Relaxed structures: Ga3In2As4Sb

In Ga3In2As4Sb, every As atom was replaced by N or P. Each began in the structure of Ga3In2As4Sb, and the atoms and the lattice relaxed within its symmetry.

Ga3In2As4Sb (Cm), relaxed in optPBE-vdW (VASP):
{"group": "Cm", "cell": {"a": 14.095, "b": 4.277, "c": 10.471, "beta": 119.12}, "sites": [["As", "2a", 0.1992, 0, 0.0569], ["As", "2a", 0.298, 0.5, 0.4328], ["As", "2a", 0.4048, 0, 0.8646], ["As", "2a", 0.4856, 0.5, 0.2276], ["Ga", "2a", 0.001, 0, 0.9981], ["Ga", "2a", 0.2149, 0, 0.8275], ["Ga", "2a", 0.2954, 0.5, 0.1918], ["In", "2a", 0.0937, 0.5, 0.3831], ["In", "2a", 0.3932, 0, 0.6], ["Sb", "2a", 0.1141, 0.5, 0.6677]]}

Ga3In2As4Sb (Cm), relaxed in r2SCAN+rVV10 (our DFT code):
{"group": "Cm", "cell": {"a": 13.776, "b": 4.181, "c": 10.242, "beta": 119.07}, "sites": [["As", "2a", 0.1991, 0, 0.0573], ["As", "2a", 0.298, 0.5, 0.4322], ["As", "2a", 0.4053, 0, 0.8652], ["As", "2a", 0.485, 0.5, 0.2266], ["Ga", "2a", 0.0012, 0, 0.9979], ["Ga", "2a", 0.2154, 0, 0.8284], ["Ga", "2a", 0.2952, 0.5, 0.1915], ["In", "2a", 0.0933, 0.5, 0.3826], ["In", "2a", 0.3929, 0, 0.6001], ["Sb", "2a", 0.1146, 0.5, 0.6681]]}

Ga3In2As4Sb (Cm), relaxed in HSE03 (our DFT code):
{"group": "Cm", "cell": {"a": 13.879, "b": 4.211, "c": 10.309, "beta": 119.11}, "sites": [["As", "2a", 0.0142, 0, 0.7722], ["As", "2a", 0.0951, 0.5, 0.1355], ["As", "2a", 0.202, 0, 0.5668], ["As", "2a", 0.3007, 0.5, 0.943], ["Ga", "2a", 0.2044, 0, 0.8079], ["Ga", "2a", 0.2851, 0.5, 0.1727], ["Ga", "2a", 0.4989, 0.5, 0.0019], ["In", "2a", 0.1069, 0.5, 0.4], ["In", "2a", 0.4063, 0, 0.6171], ["Sb", "2a", 0.3862, 0, 0.3328]]}

Ga3In2N4Sb (Cm), relaxed in PBEsol (our DFT code):
{"group": "Cm", "cell": {"a": 11.378, "b": 3.482, "c": 8.744, "beta": 117.02}, "sites": [["Ga", "2a", 0.2024, 0, 0.7987], ["Ga", "2a", 0.2439, 0.5, 0.1078], ["Ga", "2a", 0.4895, 0.5, 0.0067], ["In", "2a", 0.145, 0.5, 0.41], ["In", "2a", 0.4239, 0, 0.6662], ["N", "2a", 0.0298, 0, 0.8052], ["N", "2a", 0.0765, 0.5, 0.1183], ["N", "2a", 0.214, 0, 0.5841], ["N", "2a", 0.2913, 0.5, 0.9201], ["Sb", "2a", 0.3837, 0, 0.3328]]}

Ga3In2N4Sb (Cm), relaxed in HSE06 (our DFT code):
{"group": "Cm", "cell": {"a": 11.409, "b": 3.488, "c": 8.747, "beta": 117.15}, "sites": [["Ga", "2a", 0.01, 0, 0.9938], ["Ga", "2a", 0.2559, 0, 0.8916], ["Ga", "2a", 0.2975, 0.5, 0.2012], ["In", "2a", 0.0765, 0.5, 0.334], ["In", "2a", 0.3561, 0, 0.5892], ["N", "2a", 0.2086, 0, 0.079], ["N", "2a", 0.2856, 0.5, 0.4158], ["N", "2a", 0.4228, 0, 0.8818], ["N", "2a", 0.4709, 0.5, 0.1965], ["Sb", "2a", 0.1162, 0.5, 0.667]]}

Ga3In2N4Sb (Cm), relaxed in HSE03 (our DFT code):
{"group": "Cm", "cell": {"a": 11.414, "b": 3.491, "c": 8.757, "beta": 117.11}, "sites": [["Ga", "2a", 0.01, 0, 0.9939], ["Ga", "2a", 0.2559, 0, 0.8916], ["Ga", "2a", 0.2975, 0.5, 0.2012], ["In", "2a", 0.0765, 0.5, 0.3339], ["In", "2a", 0.3559, 0, 0.5891], ["N", "2a", 0.2086, 0, 0.079], ["N", "2a", 0.2855, 0.5, 0.4157], ["N", "2a", 0.4229, 0, 0.882], ["N", "2a", 0.4709, 0.5, 0.1966], ["Sb", "2a", 0.1162, 0.5, 0.667]]}

Ga3In2N4Sb (Cm), relaxed in LDA (CP2K):
{"group": "Cm", "cell": {"a": 11.337, "b": 3.467, "c": 8.701, "beta": 117.18}, "sites": [["Ga", "2a", 0.0103, 0, 0.9937], ["Ga", "2a", 0.2546, 0, 0.8904], ["Ga", "2a", 0.2977, 0.5, 0.201], ["In", "2a", 0.0767, 0.5, 0.3348], ["In", "2a", 0.3564, 0, 0.5905], ["N", "2a", 0.2085, 0, 0.0795], ["N", "2a", 0.2866, 0.5, 0.4162], ["N", "2a", 0.4227, 0, 0.8815], ["N", "2a", 0.4705, 0.5, 0.1952], ["Sb", "2a", 0.1161, 0.5, 0.6671]]}

Ga3In2P4Sb (Cm), relaxed in optPBE-vdW (VASP):
{"group": "Cm", "cell": {"a": 13.586, "b": 4.136, "c": 10.122, "beta": 118.87}, "sites": [["Ga", "2a", 0.0022, 0, 0.997], ["Ga", "2a", 0.2205, 0, 0.8372], ["Ga", "2a", 0.296, 0.5, 0.1933], ["In", "2a", 0.0911, 0.5, 0.3749], ["In", "2a", 0.3879, 0, 0.5986], ["P", "2a", 0.2008, 0, 0.0611], ["P", "2a", 0.2964, 0.5, 0.4308], ["P", "2a", 0.4069, 0, 0.8668], ["P", "2a", 0.4834, 0.5, 0.2223], ["Sb", "2a", 0.1147, 0.5, 0.6681]]}

Ga3In2P4Sb (Cm), relaxed in r2SCAN+rVV10 (our DFT code):
{"group": "Cm", "cell": {"a": 13.351, "b": 4.062, "c": 9.949, "beta": 118.86}, "sites": [["Ga", "2a", 0.0023, 0, 0.9969], ["Ga", "2a", 0.2208, 0, 0.8375], ["Ga", "2a", 0.2957, 0.5, 0.1927], ["In", "2a", 0.0911, 0.5, 0.375], ["In", "2a", 0.3878, 0, 0.5988], ["P", "2a", 0.2006, 0, 0.061], ["P", "2a", 0.2966, 0.5, 0.4305], ["P", "2a", 0.4072, 0, 0.8672], ["P", "2a", 0.483, 0.5, 0.2219], ["Sb", "2a", 0.115, 0.5, 0.6684]]}

Ga3In2P4Sb (Cm), relaxed in HSE06 (our DFT code):
{"group": "Cm", "cell": {"a": 13.417, "b": 4.08, "c": 9.988, "beta": 118.91}, "sites": [["Ga", "2a", 0.0021, 0, 0.9971], ["Ga", "2a", 0.2203, 0, 0.8365], ["Ga", "2a", 0.296, 0.5, 0.1933], ["In", "2a", 0.0915, 0.5, 0.3753], ["In", "2a", 0.3879, 0, 0.5986], ["P", "2a", 0.2007, 0, 0.0608], ["P", "2a", 0.2965, 0.5, 0.4314], ["P", "2a", 0.4069, 0, 0.8665], ["P", "2a", 0.4838, 0.5, 0.223], ["Sb", "2a", 0.1143, 0.5, 0.6676]]}

Ga3In2P4Sb (Cm), relaxed in HSE03 (our DFT code):
{"group": "Cm", "cell": {"a": 13.432, "b": 4.085, "c": 10.0, "beta": 118.91}, "sites": [["Ga", "2a", 0.204, 0, 0.8067], ["Ga", "2a", 0.2796, 0.5, 0.1635], ["Ga", "2a", 0.4979, 0.5, 0.0029], ["In", "2a", 0.1121, 0.5, 0.4014], ["In", "2a", 0.4085, 0, 0.6248], ["P", "2a", 0.0162, 0, 0.777], ["P", "2a", 0.0931, 0.5, 0.1335], ["P", "2a", 0.2035, 0, 0.5686], ["P", "2a", 0.2993, 0.5, 0.9392], ["Sb", "2a", 0.3857, 0, 0.3324]]}

Ga3In2P4Sb (Cm), relaxed in LDA (CP2K):
{"group": "Cm", "cell": {"a": 13.262, "b": 4.036, "c": 9.875, "beta": 118.96}, "sites": [["Ga", "2a", 0.0023, 0, 0.9968], ["Ga", "2a", 0.2204, 0, 0.8369], ["Ga", "2a", 0.2957, 0.5, 0.1927], ["In", "2a", 0.0913, 0.5, 0.3753], ["In", "2a", 0.3879, 0, 0.599], ["P", "2a", 0.2006, 0, 0.061], ["P", "2a", 0.2968, 0.5, 0.4309], ["P", "2a", 0.407, 0, 0.8671], ["P", "2a", 0.4833, 0.5, 0.2221], ["Sb", "2a", 0.1146, 0.5, 0.6682]]}

Ga3In2P4Sb (Cm), held on the lattice of Ga3In2As4Sb, relaxed in r2SCAN (our DFT code):
{"group": "Cm", "cell": {"a": 13.836, "b": 4.199, "c": 10.284, "beta": 119.07}, "sites": [["Ga", "2a", 0.0013, 0, 0.9986], ["Ga", "2a", 0.2198, 0, 0.8355], ["Ga", "2a", 0.2962, 0.5, 0.1935], ["In", "2a", 0.0922, 0.5, 0.3754], ["In", "2a", 0.3889, 0, 0.5983], ["P", "2a", 0.2006, 0, 0.0594], ["P", "2a", 0.2962, 0.5, 0.4307], ["P", "2a", 0.4057, 0, 0.8663], ["P", "2a", 0.4843, 0.5, 0.2241], ["Sb", "2a", 0.1146, 0.5, 0.6682]]}

Ga3In2P4Sb (Cm), held on the lattice of Ga3In2As4Sb, relaxed in PBEsol (our DFT code):
{"group": "Cm", "cell": {"a": 13.801, "b": 4.189, "c": 10.253, "beta": 119.13}, "sites": [["Ga", "2a", 0.0015, 0, 0.9982], ["Ga", "2a", 0.2201, 0, 0.836], ["Ga", "2a", 0.2963, 0.5, 0.1936], ["In", "2a", 0.0921, 0.5, 0.3751], ["In", "2a", 0.3885, 0, 0.5984], ["P", "2a", 0.2007, 0, 0.0598], ["P", "2a", 0.2962, 0.5, 0.4312], ["P", "2a", 0.4058, 0, 0.8661], ["P", "2a", 0.4844, 0.5, 0.2239], ["Sb", "2a", 0.1143, 0.5, 0.6678]]}

Ga3In2P4Sb (Cm), held on the lattice of Ga3In2As4Sb, relaxed in HSE06 (our DFT code):
{"group": "Cm", "cell": {"a": 13.859, "b": 4.204, "c": 10.294, "beta": 119.1}, "sites": [["Ga", "2a", 0.0013, 0, 0.9985], ["Ga", "2a", 0.2194, 0, 0.8347], ["Ga", "2a", 0.2965, 0.5, 0.194], ["In", "2a", 0.0925, 0.5, 0.3757], ["In", "2a", 0.3889, 0, 0.5982], ["P", "2a", 0.2008, 0, 0.0593], ["P", "2a", 0.2962, 0.5, 0.4316], ["P", "2a", 0.4056, 0, 0.8656], ["P", "2a", 0.4851, 0.5, 0.225], ["Sb", "2a", 0.1138, 0.5, 0.6673]]}

Ga3In2P4Sb (Cm), held on the lattice of Ga3In2As4Sb, relaxed in HSE03 (our DFT code):
{"group": "Cm", "cell": {"a": 13.88, "b": 4.211, "c": 10.309, "beta": 119.11}, "sites": [["Ga", "2a", 0.0013, 0, 0.9985], ["Ga", "2a", 0.2195, 0, 0.8348], ["Ga", "2a", 0.2965, 0.5, 0.194], ["In", "2a", 0.0925, 0.5, 0.3757], ["In", "2a", 0.3888, 0, 0.5982], ["P", "2a", 0.2008, 0, 0.0593], ["P", "2a", 0.2962, 0.5, 0.4316], ["P", "2a", 0.4056, 0, 0.8656], ["P", "2a", 0.485, 0.5, 0.225], ["Sb", "2a", 0.1139, 0.5, 0.6674]]}

Ga3In2P4Sb (Cm), held on the lattice of Ga3In2As4Sb, relaxed in LDA (CP2K):
{"group": "Cm", "cell": {"a": 13.709, "b": 4.16, "c": 10.182, "beta": 119.16}, "sites": [["Ga", "2a", 0.0016, 0, 0.9982], ["Ga", "2a", 0.2197, 0, 0.8353], ["Ga", "2a", 0.2963, 0.5, 0.1934], ["In", "2a", 0.0923, 0.5, 0.3758], ["In", "2a", 0.3888, 0, 0.5985], ["P", "2a", 0.2007, 0, 0.0595], ["P", "2a", 0.2963, 0.5, 0.4311], ["P", "2a", 0.4057, 0, 0.8661], ["P", "2a", 0.4845, 0.5, 0.2241], ["Sb", "2a", 0.1142, 0.5, 0.6679]]}
